Crystal record: TiNbGeC (P-3m1)

This crystal was modelled from TiNbGaC (P-3m1) by replacing Ga by Ge.

The DFT code relaxed the cell in r2SCAN, with the DFT code's soft PAW datasets, plane waves to 500 eV, Gaussian smearing of 0.1 eV. A copy was also relaxed with the hybrid HSE06 and PBEsol.

Computing times, on virtual CPUs of a shared AMD EPYC server
Method | k-points | One run
r2SCAN | 13×13×3 | 40 s on 1 CPU
PBEsol | 13×13×3 | 28 s on 1 CPU
r2SCAN+rVV10 | 13×13×3 | 24 s on 1 CPU
HSE06 | 11×11×3 | 25 s on 6 CPUs
One run is the wall time to compute the 8-atom cell from scratch, at fixed geometry with those k-points, plus any analysis of its bands, orbitals and charges, which differs between methods.

The formation energy's elemental references include diamond-cubic C. The resistivity is only the part that phonons cause in a perfect, ordered crystal, by the Boltzmann equation with harmonic phonons and no thermal expansion. In tests, half of 74 compounds measured 1.1 to 2 times r2SCAN's value, or 1.2 to 2.1 times PBEsol's, in part from their defects. A quarter measured more, carbides often several times as much, and a few about a third less than was computed. The mean over directions is the inverse of the mean conductivity, and is near a polycrystal's value. HSE06 tends to make a metal's bands too wide and its moments too large, so a GGA is often nearer to measurement.

The crystal is trigonal (P-3m1). Its primitive cell in fractional coordinates:
a, b, c = 3.154, 3.154, 12.863 Å; α, β, γ = 90°, 90°, 120°
C 0 0 0
C 0 0 0.5
Ti 0.3333 0.6667 0.0885
Ti 0.6667 0.3333 0.9115
Ge 0.3333 0.6667 0.7546
Ge 0.6667 0.3333 0.2454
Nb 0.3333 0.6667 0.4064
Nb 0.6667 0.3333 0.5936

Property | r2SCAN | HSE06 | PBEsol
Formation energy (eV/atom) | −0.759 | −0.792 | −0.761
Volume per atom (Å³) | 13.85 | 13.63 | 13.56
Resistivity from phonons at 300 K (mean over directions), in μΩ cm | 21.2 | n/a | 17.9
Bulk modulus (GPa) | n/a | n/a | 185

It has no band gap in r2SCAN, and the states at the Fermi level are mainly Nb d and Ti d. It has none in HSE06 either.

At 0 K, r2SCAN finds no imaginary vibration in a supercell of 400 atoms.